C3H5ClN2S (P21/c)

C3H5ClN2S was modelled from C3H5ClN2O (P21/c) by replacing O by S.

The geometry is from HSE06+D3 (VASP, 520 eV cutoff) under symmetry constraints. Values from r2SCAN+D3(BJ) (our DFT code) and the machine-learned potential MACE-MPA-0+D3(BJ) follow a separate relaxation.

Computing times, on virtual CPUs of a shared AMD EPYC server
Method | k-points | One run
HSE06+D3 (VASP) | 5×2×2 | not given
r2SCAN+D3(BJ) (our DFT code) | 6×2×2 | 65 s on 2 CPUs
r2SCAN+rVV10 (our DFT code) | 6×2×2 | 41 s on 2 CPUs
OFR2 (VASP) | 6×2×2 | not given
PBE0 (VASP) | 3×1×1 | not given
MACE-MPA-0+D3(BJ) | n/a | 1.1 s on 1 CPU
One run is the wall time to compute the 48-atom cell from scratch, at fixed geometry with those k-points, plus any analysis of its bands, orbitals and charges, which differs between methods. Semilocal runs correct the energies, forces and stresses of HSE06+D3 (VASP) for a coarse k-mesh, and a single run's time leaves them out.

The formation energy's elemental references include diamond-cubic C and the S8 molecule. HSE06+D3 (VASP): In tests on layered crystals, this functional mostly had a layer's own lattice within 1%, but put the layers 2 to 3% too far apart. The HSE06+D3 k-mesh is coarse, which can put its gap about 0.05 eV off.

Monoclinic, P21/c (No. 14), with a = 4.274 Å, b = 11.403 Å, c = 12.341 Å, β = 99.2°
H 4e (0.744, 0.4409, 0.0567), 4e (0.487, 0.3275, 0.2199), 4e (0.018, 0.1273, 0.1452), 4e (0.126, 0.2218, 0.4249), 4e (0.347, 0.9451, 0.1088)
C 4e (0.746, 0.4629, 0.1416), 4e (0.622, 0.4073, 0.2218), 4e (0.126, 0.0637, 0.2046)
N 4e (0.098, 0.0608, 0.3110), 4e (0.296, 0.9716, 0.1841)
S 4e (0.126, 0.6562, 0.1236)
Cl 4e (0.547, 0.1836, 0.0033)

At 0 K, rVV10 in our DFT code finds no imaginary vibration at the zone centre.

Property | HSE06+D3 | r2SCAN+D3(BJ) | MACE-MPA-0+D3(BJ)
Band gap (eV) | 5.43 | 4.35 | n/a
Formation energy (eV/atom) | n/a | −0.168 | −0.176
Volume per atom (Å³) | 12.37 | 12.08 | 12.76
Bulk modulus (GPa) | n/a | n/a | 15

In HSE06+D3 the gap is direct; the valence edge is mainly S p, Cl p and C p; the conduction edge is mainly N p and C p.